NaLiPNbS6 (R3)

This crystal was built from Li2TaNbS6 (R3; itself made from LiTaO3 by substitution) by replacing Ta by P, then replacing 50% of the Li by Na in an ordered pattern.

Structure relaxed by PBE in the program GPAW. Also run on that structure: G0W0@PBE (VASP) and r2SCAN (GPAW).

Computing times, on virtual CPUs of a shared server
Method | k-points | One run
PBE (GPAW) | 5×5×5 | 2.9 min on 2 CPUs
r2SCAN (GPAW) | 5×5×5 | 7.2 min on 2 CPUs
HSE06@PBE (GPAW) | 3×3×3 | 2.3 min on 2 CPUs
G0W0@PBE (VASP) | 2×2×2 | not given
One run is the wall time to compute the 10-atom cell from scratch, at fixed geometry with those k-points, plus any analysis of its bands, orbitals and charges, which differs between methods.

A machine-learned potential finds that this structure, once disturbed, distorts and gains at least 49 meV per atom. The G0W0@PBE k-mesh misses a band edge, which was reached by a step of 0.18 eV along the PBE bands. The formation energy's elemental references include orthorhombic P and the S8 molecule. In PBE, the valence edge lies off the points of symmetry and was only roughly located, which at times puts the hole mass 10% or more off.

data_NaLiPNbS6
_symmetry_space_group_name_H-M 'R3'
_symmetry_Int_Tables_number 146
_cell_length_a 6.423
_cell_length_b 6.423
_cell_length_c 20.509
_cell_angle_alpha 90
_cell_angle_beta 90
_cell_angle_gamma 120
loop_
_atom_site_label
_atom_site_fract_x
_atom_site_fract_y
_atom_site_fract_z
Na1 0 0 0.7192
Li1 0 0 0.1871
S1 0.3017 0.336 0.123
S2 0.3695 0.0125 0.2703
Nb1 0 0 0.5021
P1 0 0 0.935

Na has 6 S at 2.76 to 3.18 Å; Li has 6 S at 2.44 to 2.89 Å; Nb has 3 S at 2.24 Å.

Property | Method and value
Band gap (eV) | PBE gives 0.71, G0W0@PBE gives 1.67, r2SCAN gives 0.84
Formation energy (eV/atom) | PBE gives −0.648
Volume per atom (Å³) | PBE gives 24.42
Harmonic-mean electron mass (m_e) | PBE gives 1.257
Harmonic-mean hole mass (m_e) | PBE gives 1.34

In PBE the gap is indirect; the valence edge is mainly S p; the conduction edge is mainly P p and S p. The machine-learned potential SevenNet-0 has no result, as it relaxes the crystal to another structure.